Relaxed structures: ZrPtNi3Pd

The Pd and Ni atoms of ZrPtNi3Pd were arranged in different patterns on the sites that they share. All patterns used one cell of 12 atoms with 8 of these sites, and the atoms and the lattice relaxed.

ZrPtNi3Pd (Cc), relaxed in PBEsol:
{"group": "Cc", "cell": {"a": 8.357, "b": 4.897, "c": 8.321, "beta": 109.76}, "sites": [["Ni", "4a", 0.1854, 0.2479, 0.8094], ["Ni", "4a", 0.4356, 0.4976, 0.3093], ["Ni", "4a", 0.4357, 0.273, 0.0613], ["Pd", "4a", 0.4389, 0.0001, 0.8112], ["Pt", "4a", 0.126, 0.2434, 0.1223], ["Zr", "4a", 0.2488, 0.2493, 0.4982]]}

ZrPtNi3Pd (Cm), Cm order with 42% unlike pairs, relaxed in PBEsol:
{"group": "Cm", "cell": {"a": 8.401, "b": 4.785, "c": 8.406, "beta": 108.35}, "sites": [["Ni", "2a", 0.0582, 0.5, 0.1825], ["Ni", "2a", 0.3198, 0, 0.9435], ["Ni", "4b", 0.3084, 0.25, 0.1822], ["Ni", "4b", 0.323, 0.2486, 0.7039], ["Pd", "2a", 0.0723, 0, 0.6924], ["Pd", "2a", 0.3017, 0.5, 0.4365], ["Pt", "2a", 0.1161, 0, 0.3599], ["Pt", "2a", 0.1309, 0.5, 0.8871], ["Zr", "2a", 0.0017, 0, 0.0046], ["Zr", "2a", 0.4954, 0, 0.4978]]}

ZrPtNi3Pd (Cm), Cm order with 33% unlike pairs, relaxed in r2SCAN:
{"group": "Cm", "cell": {"a": 8.342, "b": 4.967, "c": 8.374, "beta": 109.84}, "sites": [["Ni", "2a", 0.1816, 0.5, 0.0697], ["Ni", "2a", 0.1906, 0, 0.5529], ["Ni", "2a", 0.4354, 0.5, 0.31], ["Ni", "2a", 0.4356, 0, 0.8086], ["Ni", "4b", 0.1872, 0.2513, 0.3099], ["Pd", "4b", 0.1875, 0.2489, 0.8103], ["Pt", "2a", 0.3686, 0.5, 0.605], ["Pt", "2a", 0.3807, 0, 0.1364], ["Zr", "2a", 0.0024, 0, 0.0089], ["Zr", "2a", 0.4969, 0, 0.4917]]}

ZrPtNi3Pd (Cm), Cm order with 33% unlike pairs, relaxed in PBEsol:
{"group": "Cm", "cell": {"a": 8.305, "b": 4.941, "c": 8.327, "beta": 109.85}, "sites": [["Ni", "2a", 0.0642, 0.5, 0.1917], ["Ni", "2a", 0.0647, 0, 0.69], ["Ni", "2a", 0.3098, 0.5, 0.4469], ["Ni", "2a", 0.3185, 0, 0.9307], ["Ni", "4b", 0.3129, 0.2487, 0.69], ["Pd", "4b", 0.3123, 0.2511, 0.1896], ["Pt", "2a", 0.1196, 0.5, 0.8644], ["Pt", "2a", 0.1309, 0, 0.3936], ["Zr", "2a", 0.0029, 0.5, 0.5079], ["Zr", "2a", 0.4977, 0.5, 0.9922]]}
